Relaxed structures: Ti5Cu2Al3

One point defect at a time was put into Ti5Cu2Al3: Ti-on-Al antisite (next to 3 Al, 1 Cu and 8 Ti); Cu-on-Ti antisite (next to 8 Al and 4 Ti); Cu vacancy. The perfect cell has 30 atoms. Its lattice was held, and the atoms relaxed.

Ti5Cu2Al3 (P-1), relaxed in r2SCAN:
{"group": "P-1", "cell": {"a": 2.853, "b": 4.81, "c": 11.252, "alpha": 79.6, "beta": 90.0, "gamma": 90.0}, "sites": [["Al", "1g", 0, 0.5, 0.5], ["Al", "2i", 0.0001, 0.0828, 0.7098], ["Cu", "2i", 0.0001, 0.6986, 0.9011], ["Ti", "1f", 0.5, 0, 0.5], ["Ti", "2i", 0.4998, 0.7917, 0.0895], ["Ti", "2i", 0.4999, 0.4165, 0.2939]]}

Ti5Cu2Al3 (P-1), relaxed in PBEsol:
{"group": "P-1", "cell": {"a": 2.825, "b": 4.789, "c": 11.203, "alpha": 79.4, "beta": 90.0, "gamma": 90.0}, "sites": [["Al", "1g", 0, 0.5, 0.5], ["Al", "2i", 0.0001, 0.9174, 0.29], ["Cu", "2i", 0.0001, 0.3024, 0.0988], ["Ti", "1f", 0.5, 0, 0.5], ["Ti", "2i", 0.4998, 0.2079, 0.9104], ["Ti", "2i", 0.4998, 0.5838, 0.7062]]}

A neutral Ti-on-Al antisite (next to 3 Al, 1 Cu and 8 Ti) in Ti5Cu2Al3 (P-1), 30-atom cell, relaxed in r2SCAN:
30
Lattice="-4.8095 2.8532 0.0405 -4.8095 -5.7063 0.0405 2.8707 0 11.0434" pbc="T T T"
Ti -3.999 -4.274 1.047
Ti -3.992 -1.422 1.012
Ti -3.991 1.427 1.027
Cu -1.647 0.013 1.11
Cu -6.451 -2.847 1.164
Cu -6.467 -0.007 1.155
Al -4.981 -2.852 3.246
Al -4.974 -0.004 3.241
Al -0.162 0 3.213
Ti -7.387 -1.422 3.307
Ti -2.575 -1.429 3.264
Ti -2.582 1.422 3.273
Ti -0.954 -1.434 5.51
Al -8.16 -2.858 5.599
Al -3.379 -2.848 5.562
Ti -5.795 -1.423 5.59
Al -3.365 -0.011 5.55
Ti -0.984 1.418 5.552
Ti -4.126 -4.318 7.818
Ti -4.176 -1.407 7.848
Ti 0.691 -1.425 7.768
Al -1.766 -2.846 7.864
Al -1.765 -0.005 7.863
Ti -6.526 -2.863 7.96
Cu -0.315 -2.893 9.962
Cu -0.33 0.062 9.961
Ti -2.777 -4.263 10.112
Cu -5.076 -2.859 10.079
Ti -2.796 -1.424 10.122
Ti -2.821 1.42 10.107

A neutral Ti-on-Al antisite (next to 3 Al, 1 Cu and 8 Ti) in Ti5Cu2Al3 (P-1), 30-atom cell, relaxed in PBEsol:
30
Lattice="-4.7889 2.8245 0.0483 -4.7889 -5.6491 0.0483 2.84 0 10.9836" pbc="T T T"
Ti -3.977 -4.232 1.044
Ti -3.979 -1.408 1.016
Ti -3.97 1.411 1.029
Cu -1.641 0.01 1.103
Cu -6.429 -2.827 1.167
Cu -6.443 0.003 1.158
Al -4.963 -2.827 3.238
Al -4.957 -0.004 3.232
Al -0.167 0.004 3.194
Ti -7.352 -1.408 3.298
Ti -2.566 -1.414 3.251
Ti -2.576 1.406 3.267
Al -3.377 -2.819 5.539
Ti -0.958 -1.419 5.484
Al -3.363 -0.017 5.529
Ti -0.996 1.407 5.535
Al -8.138 -2.824 5.586
Ti -5.784 -1.409 5.573
Ti 0.678 -1.411 7.727
Ti -4.131 -4.269 7.793
Al -1.774 -2.813 7.83
Ti -4.186 -1.398 7.821
Al -1.771 -0.011 7.833
Ti -6.523 -2.832 7.922
Cu -0.326 -2.841 9.916
Cu -0.333 0.041 9.916
Cu -5.071 -2.835 10.035
Ti -2.77 -4.221 10.058
Ti -2.812 -1.408 10.079
Ti -2.806 1.41 10.053

A neutral Cu-on-Ti antisite (next to 8 Al and 4 Ti) in Ti5Cu2Al3 (P-1), 30-atom cell, relaxed in r2SCAN:
{"group": "P-1", "cell": {"a": 5.592, "b": 7.463, "c": 11.41, "alpha": 80.97, "beta": 77.91, "gamma": 80.55}, "sites": [["Al", "1b", 0, 0, 0.5], ["Al", "2i", 0.1416, 0.0691, 0.7056], ["Al", "2i", 0.1937, 0.6004, 0.2919], ["Al", "2i", 0.3333, 0.6704, 0.5015], ["Al", "2i", 0.4694, 0.7392, 0.7067], ["Cu", "1f", 0.5, 0, 0.5], ["Cu", "2i", 0.0648, 0.5376, 0.098], ["Cu", "2i", 0.2671, 0.1339, 0.8999], ["Cu", "2i", 0.4011, 0.1956, 0.0995], ["Ti", "2i", 0.0375, 0.2687, 0.285], ["Ti", "2i", 0.0984, 0.7991, 0.9064], ["Ti", "2i", 0.1675, 0.3275, 0.4974], ["Ti", "2i", 0.2413, 0.8721, 0.09], ["Ti", "2i", 0.3099, 0.408, 0.7041], ["Ti", "2i", 0.3562, 0.9308, 0.2979], ["Ti", "2i", 0.4172, 0.4589, 0.9121]]}

A neutral Cu-on-Ti antisite (next to 8 Al and 4 Ti) in Ti5Cu2Al3 (P-1), 30-atom cell, relaxed in PBEsol:
{"group": "P-1", "cell": {"a": 5.56, "b": 7.406, "c": 11.345, "alpha": 81.05, "beta": 78.04, "gamma": 80.24}, "sites": [["Al", "1b", 0, 0, 0.5], ["Al", "2i", 0.1421, 0.0694, 0.706], ["Al", "2i", 0.1934, 0.6001, 0.2916], ["Al", "2i", 0.3338, 0.6702, 0.5014], ["Al", "2i", 0.47, 0.7395, 0.7068], ["Cu", "1f", 0.5, 0, 0.5], ["Cu", "2i", 0.0644, 0.5371, 0.0977], ["Cu", "2i", 0.2682, 0.1343, 0.9001], ["Cu", "2i", 0.4005, 0.1953, 0.0994], ["Ti", "2i", 0.0372, 0.2687, 0.2849], ["Ti", "2i", 0.0975, 0.7986, 0.9063], ["Ti", "2i", 0.167, 0.3275, 0.4975], ["Ti", "2i", 0.2402, 0.8716, 0.0896], ["Ti", "2i", 0.3097, 0.4081, 0.7048], ["Ti", "2i", 0.3563, 0.9307, 0.2973], ["Ti", "2i", 0.4192, 0.4597, 0.9118]]}

A neutral Cu vacancy in Ti5Cu2Al3 (P-1), 30-atom cell, relaxed in r2SCAN:
29
Lattice="-4.8095 2.8532 0.0405 -4.8095 -5.7063 0.0405 2.8707 0 11.0434" pbc="T T T"
Ti -3.884 -4.301 1.017
Ti -3.922 -1.414 1.044
Ti -3.935 1.42 1.005
Cu -1.612 -0.104 1.12
Cu -6.414 0.105 1.155
Al -4.94 -2.868 3.24
Al -4.956 0.011 3.239
Al -0.135 -0.001 3.187
Ti -7.351 -1.424 3.303
Ti -2.566 -1.424 3.309
Ti -2.55 1.418 3.25
Ti -0.971 -1.427 5.549
Ti -0.982 1.42 5.519
Al -3.381 -5.702 5.55
Al -3.385 -2.864 5.564
Ti -5.78 -1.423 5.564
Al -3.382 0.003 5.56
Ti 0.602 -1.431 7.801
Ti -4.227 -4.275 7.866
Al -1.808 -2.856 7.902
Al -6.63 -2.831 7.884
Ti -4.204 -1.429 7.862
Al -1.801 -0.019 7.877
Cu -5.179 -2.827 9.951
Cu -0.33 -2.836 10.002
Cu -0.292 -0.032 9.974
Ti -2.717 1.432 10.073
Ti -2.812 -4.273 10.171
Ti -2.819 -1.417 10.161

A neutral Cu vacancy in Ti5Cu2Al3 (P-1), 30-atom cell, relaxed in PBEsol:
29
Lattice="-4.7889 2.8245 0.0483 -4.7889 -5.6491 0.0483 2.84 0 10.9836" pbc="T T T"
Ti -3.854 -4.264 1.023
Ti -3.909 -1.401 1.043
Ti -3.903 1.411 1.006
Cu -1.607 -0.099 1.118
Cu -6.389 0.101 1.16
Al -4.934 -2.841 3.215
Al -4.944 0.013 3.226
Al -0.144 -0.003 3.171
Ti -2.544 1.405 3.235
Ti -7.326 -1.41 3.295
Ti -2.566 -1.41 3.296
Al -3.383 -2.837 5.54
Ti -5.766 -1.41 5.54
Ti -0.981 -1.412 5.526
Al -3.38 0.004 5.537
Al 1.408 0.004 5.48
Ti -0.99 1.406 5.493
Ti -4.226 -4.232 7.835
Ti -4.2 -1.413 7.826
Ti 0.584 -1.418 7.763
Al -1.807 -0.018 7.846
Al -6.617 -2.802 7.857
Al -1.814 -2.829 7.87
Cu -5.167 -2.797 9.907
Cu -0.3 -0.028 9.927
Cu -0.332 -2.813 9.95
Ti -2.725 1.418 10.032
Ti -2.814 -4.224 10.139
Ti -2.825 -1.409 10.122
